Crystal record: Ni3PbSn (R-3m)

The starting structure is that of Fe3Sn2 (R-3m), with Fe replaced by Ni, and the Sn on one of its sites replaced by Pb.

VASP relaxed the atoms and the lattice in PBE, with PBE PAW potentials (Ni_pv, Sn_d, Pb_d), a 520 eV cutoff, Gaussian smearing of 0.1 eV and 6×6×6 k-points along the computed cell's own vectors. The spins are collinear and spin–orbit coupling is left out, so no moment has an orbital part. An atom's moment is the part within a sphere round it, so the atoms' moments needn't add up to the cell's.

Computing times, on virtual CPUs of a shared Intel Xeon server
Method | k-points | Work | Runs | Total CPU time
PBE (VASP) | 6×6×6 | 1 cell of 10 atoms, relaxed | 7 | 11 h
A total includes any relaxation, mostly from another method's geometry, and further runs for band edges, spin states, other properties or references, whose cells and meshes can differ.

The PBE formation energy is against the pure elements, each relaxed by the same method, and has no fitted corrections. In a test on known compounds, such values lay typically 0.05 eV per atom from measured enthalpies, and over 0.18 in one case of ten. It doesn't show whether the crystal is stable against other compounds.

The crystal is trigonal (R-3m). Its 10-atom cell in POSCAR format:
Ni3PbSn
1.0
-5.3111 0 0
2.6556 -4.5996 0
2.6556 1.5332 6.7482
Ni Sn Pb
6 2 2
Direct
0.7298 0.6059 0.3357
0.7298 0.1238 0.3357
0.2118 0.6059 0.3357
0.7882 0.3941 0.6643
0.2702 0.3941 0.6643
0.2702 0.8762 0.6643
0.2324 0.1162 0.3487
0.7676 0.8838 0.6513
0.6593 0.3297 0.989
0.3407 0.6703 0.011

Spin moments in μB, in the same order of atoms:
PBE: 0.00 0.00 0.00 0.00 0.00 0.00 0.00 0.00 0.00 0.00

Property | Method and value
Net spin moment of the 10-atom cell | PBE gives 0.00 μB
Formation energy | PBE gives −0.057 eV/atom
Volume | PBE gives 16.48 Å³ per atom

In PBE the state given has no atom with a moment of 0.1 μB or more, and no gap or one of under 0.1 eV. Its spins started with sizes of 1.5 μB on Ni. The crystal was first relaxed from a start with parallel spins, and two other patterns of signs were then tried at that geometry. Both ended with much the same moments as the first. An order that wasn't tried may lie lower. The relaxation kept the symmetry of the atoms and their starting spins. Any distortions of under 0.02 Å were then averaged out.